Relaxed structures: GeSi7

A uniaxial stress strained GeSi7 along [111]. Positive strain is tensile. The atoms and the rest of the lattice relaxed, so that the only stress is the imposed one.

GeSi7 (P-43m), -1.2% uniaxial strain along [111], relaxed in r2SCAN (VASP):
{"group": "R3m", "cell": {"a": 7.744, "c": 9.351}, "sites": [["Ge", "3a", 0, 0, 0.9991], ["Si", "3a", 0, 0, 0.253], ["Si", "9b", 0.0001, 0.5001, 0.9995], ["Si", "9b", 0.0035, 0.5018, 0.2498]]}

GeSi7 (P-43m), -1.2% uniaxial strain along [111], relaxed in PBEsol (Quantum ESPRESSO):
{"group": "R3m", "cell": {"a": 7.736, "c": 9.339}, "sites": [["Ge", "3a", 0, 0, 0.9991], ["Si", "3a", 0, 0, 0.2532], ["Si", "9b", 0.0001, 0.5, 0.9994], ["Si", "9b", 0.0035, 0.5018, 0.2499]]}

GeSi7 (P-43m), +1.2% uniaxial strain along [111], relaxed in r2SCAN (VASP):
{"group": "R3m", "cell": {"a": 7.713, "c": 9.579}, "sites": [["Ge", "3a", 0, 0, 0.9992], ["Si", "3a", 0, 0, 0.7478], ["Si", "9b", 0.0001, 0.5001, 0.9995], ["Si", "9b", 0.1683, 0.3366, 0.0848]]}

GeSi7 (P-43m), +1.2% uniaxial strain along [111], relaxed in PBEsol (Quantum ESPRESSO):
{"group": "R3m", "cell": {"a": 7.702, "c": 9.566}, "sites": [["Ge", "3a", 0, 0, 0.9992], ["Si", "3a", 0, 0, 0.7479], ["Si", "9b", 0.0001, 0.5, 0.9995], ["Si", "9b", 0.1684, 0.3367, 0.0848]]}

GeSi7 (P-43m), +2.4% uniaxial strain along [111], relaxed in r2SCAN (VASP):
{"group": "R3m", "cell": {"a": 7.699, "c": 9.692}, "sites": [["Ge", "3a", 0, 0, 0.9985], ["Si", "3a", 0, 0, 0.7482], ["Si", "9b", 0.0002, 0.5001, 0.9991], ["Si", "9b", 0.1683, 0.3366, 0.0853]]}

GeSi7 (P-43m), +2.4% uniaxial strain along [111], relaxed in PBEsol (Quantum ESPRESSO):
{"group": "R3m", "cell": {"a": 7.686, "c": 9.68}, "sites": [["Ge", "3a", 0, 0, 0.9985], ["Si", "3a", 0, 0, 0.7483], ["Si", "9b", 0.0002, 0.5001, 0.999], ["Si", "9b", 0.1683, 0.3367, 0.0854]]}

GeSi7 (P-43m), +2.4% uniaxial strain along [111], other dimensions held, relaxed in r2SCAN (VASP):
{"group": "R3m", "cell": {"a": 7.728, "c": 9.692}, "sites": [["Ge", "3a", 0, 0, 0.9987], ["Si", "3a", 0, 0, 0.7481], ["Si", "9b", 0.0002, 0.5001, 0.9992], ["Si", "9b", 0.1683, 0.3366, 0.0851]]}

GeSi7 (P-43m), +2.4% uniaxial strain along [111], other dimensions held, relaxed in PBEsol (Quantum ESPRESSO):
{"group": "R3m", "cell": {"a": 7.718, "c": 9.68}, "sites": [["Ge", "3a", 0, 0, 0.9988], ["Si", "3a", 0, 0, 0.7482], ["Si", "9b", 0.0001, 0.5001, 0.9991], ["Si", "9b", 0.1684, 0.3367, 0.0852]]}
